Relaxed structures: SiSn

A uniaxial stress strained SiSn along [0001]. Positive strain is tensile. The atoms and the rest of the lattice relaxed, so that the only stress is the imposed one.

SiSn (R-3m), relaxed in OFR2 (VASP):
{"group": "R-3m", "cell": {"a": 4.185, "c": 21.123}, "sites": [["Si", "6c", 0, 0, 0.182], ["Sn", "6c", 0, 0, 0.3042]]}

SiSn (R-3m), relaxed in LAK (VASP):
{"group": "R-3m", "cell": {"a": 4.264, "c": 21.533}, "sites": [["Si", "6c", 0, 0, 0.1823], ["Sn", "6c", 0, 0, 0.3045]]}

SiSn (R-3m), -1% uniaxial strain along [0001], relaxed in r2SCAN (VASP):
{"group": "R-3m", "cell": {"a": 4.218, "c": 20.987}, "sites": [["Si", "6c", 0, 0, 0.1819], ["Sn", "6c", 0, 0, 0.3047]]}

SiSn (R-3m), -1% uniaxial strain along [0001], relaxed in PBEsol (Quantum ESPRESSO):
{"group": "R-3m", "cell": {"a": 4.182, "c": 20.994}, "sites": [["Si", "6c", 0, 0, 0.1812], ["Sn", "6c", 0, 0, 0.3038]]}

SiSn (R-3m), -1% uniaxial strain along [0001], relaxed in OFR2 (VASP):
{"group": "R-3m", "cell": {"a": 4.196, "c": 20.911}, "sites": [["Si", "6c", 0, 0, 0.1817], ["Sn", "6c", 0, 0, 0.3045]]}

SiSn (R-3m), -1% uniaxial strain along [0001], relaxed in LAK (VASP):
{"group": "R-3m", "cell": {"a": 4.275, "c": 21.314}, "sites": [["Si", "6c", 0, 0, 0.1821], ["Sn", "6c", 0, 0, 0.3049]]}

SiSn (R-3m), -0.5% uniaxial strain along [0001], relaxed in r2SCAN (VASP):
{"group": "R-3m", "cell": {"a": 4.213, "c": 21.093}, "sites": [["Si", "6c", 0, 0, 0.182], ["Sn", "6c", 0, 0, 0.3045]]}

SiSn (R-3m), -0.5% uniaxial strain along [0001], relaxed in PBEsol (Quantum ESPRESSO):
{"group": "R-3m", "cell": {"a": 4.176, "c": 21.1}, "sites": [["Si", "6c", 0, 0, 0.1814], ["Sn", "6c", 0, 0, 0.3036]]}

SiSn (R-3m), -0.5% uniaxial strain along [0001], relaxed in OFR2 (VASP):
{"group": "R-3m", "cell": {"a": 4.191, "c": 21.016}, "sites": [["Si", "6c", 0, 0, 0.1818], ["Sn", "6c", 0, 0, 0.3043]]}

SiSn (R-3m), -0.5% uniaxial strain along [0001], relaxed in LAK (VASP):
{"group": "R-3m", "cell": {"a": 4.27, "c": 21.422}, "sites": [["Si", "6c", 0, 0, 0.1822], ["Sn", "6c", 0, 0, 0.3047]]}

SiSn (R-3m), +0.5% uniaxial strain along [0001], relaxed in r2SCAN (VASP):
{"group": "R-3m", "cell": {"a": 4.202, "c": 21.305}, "sites": [["Si", "6c", 0, 0, 0.1822], ["Sn", "6c", 0, 0, 0.3042]]}

SiSn (R-3m), +0.5% uniaxial strain along [0001], relaxed in PBEsol (Quantum ESPRESSO):
{"group": "R-3m", "cell": {"a": 4.163, "c": 21.312}, "sites": [["Si", "6c", 0, 0, 0.1816], ["Sn", "6c", 0, 0, 0.3032]]}

SiSn (R-3m), +0.5% uniaxial strain along [0001], relaxed in OFR2 (VASP):
{"group": "R-3m", "cell": {"a": 4.179, "c": 21.227}, "sites": [["Si", "6c", 0, 0, 0.1821], ["Sn", "6c", 0, 0, 0.304]]}

SiSn (R-3m), +0.5% uniaxial strain along [0001], relaxed in LAK (VASP):
{"group": "R-3m", "cell": {"a": 4.259, "c": 21.637}, "sites": [["Si", "6c", 0, 0, 0.1824], ["Sn", "6c", 0, 0, 0.3044]]}

SiSn (R-3m), +1% uniaxial strain along [0001], relaxed in r2SCAN (VASP):
{"group": "R-3m", "cell": {"a": 4.197, "c": 21.411}, "sites": [["Si", "6c", 0, 0, 0.1823], ["Sn", "6c", 0, 0, 0.304]]}

SiSn (R-3m), +1% uniaxial strain along [0001], relaxed in PBEsol (Quantum ESPRESSO):
{"group": "R-3m", "cell": {"a": 4.156, "c": 21.418}, "sites": [["Si", "6c", 0, 0, 0.1817], ["Sn", "6c", 0, 0, 0.303]]}

SiSn (R-3m), +1% uniaxial strain along [0001], relaxed in OFR2 (VASP):
{"group": "R-3m", "cell": {"a": 4.173, "c": 21.333}, "sites": [["Si", "6c", 0, 0, 0.1822], ["Sn", "6c", 0, 0, 0.3038]]}

SiSn (R-3m), +1% uniaxial strain along [0001], relaxed in LAK (VASP):
{"group": "R-3m", "cell": {"a": 4.255, "c": 21.745}, "sites": [["Si", "6c", 0, 0, 0.1825], ["Sn", "6c", 0, 0, 0.3042]]}

SiSn (R-3m), +1% uniaxial strain along [0001], other dimensions held, relaxed in r2SCAN (VASP):
{"group": "R-3m", "cell": {"a": 4.207, "c": 21.411}, "sites": [["Si", "6c", 0, 0, 0.1823], ["Sn", "6c", 0, 0, 0.3041]]}

SiSn (R-3m), +1% uniaxial strain along [0001], other dimensions held, relaxed in PBEsol (Quantum ESPRESSO):
{"group": "R-3m", "cell": {"a": 4.17, "c": 21.418}, "sites": [["Si", "6c", 0, 0, 0.1818], ["Sn", "6c", 0, 0, 0.3032]]}

SiSn (R-3m), +1% uniaxial strain along [0001], other dimensions held, relaxed in OFR2 (VASP):
{"group": "R-3m", "cell": {"a": 4.185, "c": 21.333}, "sites": [["Si", "6c", 0, 0, 0.1822], ["Sn", "6c", 0, 0, 0.304]]}

SiSn (R-3m), +1% uniaxial strain along [0001], other dimensions held, relaxed in LAK (VASP):
{"group": "R-3m", "cell": {"a": 4.264, "c": 21.745}, "sites": [["Si", "6c", 0, 0, 0.1825], ["Sn", "6c", 0, 0, 0.3043]]}
